Orthorhombic Mg3ZnSe2Te2 from first principles

Mg3ZnSe2Te2 was built from Cd3ZnSe2Te2 (Amm2; itself made from CdTe by substitution) by replacing Cd by Mg.

How was it computed?
We optimised the atoms and lattice with plane-wave r2SCAN in our DFT code, keeping the symmetry. We then ran the hybrid HSE06 (VASP) on the result. For comparison we relaxed it with PBEsol (our DFT code).

Computing times, on virtual CPUs of a shared AMD EPYC server
Method | k-points | One run
r2SCAN (our DFT code) | 6×4×4 | 74 s on 1 CPU
PBEsol (our DFT code) | 6×4×4 | 43 s on 1 CPU
r2SCAN+rVV10 (our DFT code) | 6×4×4 | 36 s on 1 CPU
MN15-L (VASP) | 6×4×4 | not given
HSE06 (VASP) | 3×2×2 | not given
HISS (our DFT code) | 4×2×2 | 76 s on 1 CPU
One run is the wall time to compute the 8-atom cell from scratch, at fixed geometry with those k-points, plus any analysis of its bands, orbitals and charges, which differs between methods. Semilocal runs correct the energies, forces and stresses of HISS (our DFT code) for a coarse k-mesh, and a single run's time leaves them out.

Spin-orbit coupling is left out of the properties listed below, though the crystal holds Te.

Where are the atoms?
The crystal is orthorhombic (Amm2). Its primitive cell in POSCAR format:
Mg3ZnSe2Te2
1.0
4.3221 0 0
0 4.354 6.116
0 -4.354 6.116
Zn Se Mg Te
1 2 3 2
Direct
0.5 0.9941 0.9941
0 0.3725 0.3725
0 0.8822 0.8822
0 0.5139 0.0093
0 0.0093 0.5139
0.5 0.4869 0.4869
0.5 0.8752 0.366
0.5 0.366 0.8752

Mg has 2 Se at 2.57 to 2.61 and 2 Te at 2.75 to 2.77 Å; Zn has 2 Se at 2.56 and 2 Te at 2.64 Å.

What does the calculation predict?
Property | r2SCAN | HSE06 | PBEsol
Band gap (eV) | 1.94 | 2.36 | 1.34
Formation energy (eV/atom) | −1.089 | n/a | −0.865
Volume per atom (Å³) | 28.77 | n/a | 28.42
Mean static permittivity | n/a | n/a | 8.7
Bulk modulus (GPa) | n/a | n/a | 44
Harmonic-mean electron mass (m_e) | 0.192 | n/a | 0.154

In r2SCAN the gap is direct; the valence edge is mainly Te p and Se p.

What is known of its stability?
At 0 K, r2SCAN finds no imaginary vibration at the zone centre.